Triclinic Gd2Co2B3C from first principles

This crystal was modelled from PrCoC2 (Cc) by replacing Pr by Gd, then replacing 75% of the C by B in an ordered pattern.

PBEsol: plane-wave DFT, gave the structure
PET-OMat-S: machine-learned potential, relaxed for itself
r2SCAN: meta-GGA DFT, relaxed for itself

Computing times, on virtual CPUs of a shared AMD EPYC server
Method | k-points | One run
PBEsol | 10×10×5 | 3.3 min on 2 CPUs
r2SCAN | 10×10×5 | 5.2 min on 2 CPUs
HSE06 | 5×5×3 | 3.5 min on 2 CPUs
PET-OMat-S | n/a | under 1 s on 1 CPU
One run is the wall time to compute the 8-atom cell from scratch, at fixed geometry with those k-points, plus any analysis of its bands, orbitals and charges, which differs between methods.

The formation energy's elemental references include diamond-cubic C. PBEsol: Without U the 4f levels lie too near the Fermi level. r2SCAN: Without U the 4f levels lie too near the Fermi level. Bulk Gd2Co2B3C was computed with parallel spins. At its relaxed geometry under PBEsol, the lower of two antiparallel starts ends within 15 meV per magnetic atom, so the true order is left open.

The crystal is triclinic (P1). Its primitive cell in POSCAR format:
Gd2Co2B3C
1.0
2.6558 -2.6605 0.0758
2.6937 2.6982 0.0512
-1.3666 -0.0442 7.1882
B C Co Gd
3 1 2 2
Direct
0.492 0.8593 0.2299
0.8794 0.4951 0.7378
0.5535 0.4509 0.5625
0.4562 0.5729 0.0671
0.5071 0.3683 0.3
0.3781 0.5096 0.8092
0.943 0.0655 0.009
0.0511 0.9387 0.5054

At 0 K, PET-OMat-S finds no imaginary vibration in a supercell of 32 atoms. Its PBEsol energy of mixing from GdCoC2 and GdCoB2 in the Cc structure is +7 meV/atom.

Property | PBEsol | PET-OMat-S | r2SCAN
Formation energy (eV/atom) | −0.341 | −0.319 | −0.316
Spin moment per atom (μB) | 1.73 | n/a | 1.83
Volume per atom (Å³) | 12.94 | 13.47 | 13.32
Bulk modulus (GPa) | n/a | 140 | n/a

It has no band gap in PBEsol, and the states at the Fermi level are mainly Co d and B p.